Computed properties of CdAl5 (P2/m)

The starting structure is that of Al (Fm-3m), with 1/6 of the Al replaced by Cd in one ordered arrangement.

How was it computed?
PBE: plane-wave DFT (Quantum ESPRESSO), gave the structure
PET-OMAD-S: machine-learned potential, relaxed for itself

Computing times, on virtual CPUs of a shared server
Method | k-points | One run
PBE (Quantum ESPRESSO) | 7×12×5 | 83 s on 8 CPUs
SCAN (GPAW) | 7×12×5 | not given
PET-OMAD-S | n/a | under 1 s on 1 CPU
One run is the wall time to compute the 6-atom cell from scratch, at fixed geometry with those k-points, plus any analysis of its bands, orbitals and charges, which differs between methods.

The density of states is a broadened average over interpolated bands, and can be 20% or more from the value at the Fermi level itself.

What does the calculation predict?
Property | Method and value
Formation energy (eV/atom) | PBE gives 0.077, PET-OMAD-S gives 0.069
Volume per atom (Å³) | PBE gives 17.78, PET-OMAD-S gives 17.23
Bulk modulus (GPa) | PET-OMAD-S gives 75
Density of states at E_F (states/eV per atom) | PBE gives 0.39

It has no band gap in PBE, and the states at the Fermi level are mainly Al p and Al s.

What is known of its stability?
At 0 K, PET-OMAD-S finds no imaginary vibration in a supercell of 48 atoms. In PBE it is unstable against its elements.

Where are the atoms?
The crystal is monoclinic (P2/m). Its primitive cell in POSCAR format:
CdAl5
1.0
5.1191 0 -0.0784
0 2.8927 0
-0.1075 0 7.2043
Al Cd
5 1
Direct
0.6748 0 0.6519
0 0 0
0.3252 0 0.3481
0.1611 0.5 0.6636
0.8389 0.5 0.3364
0.5 0.5 0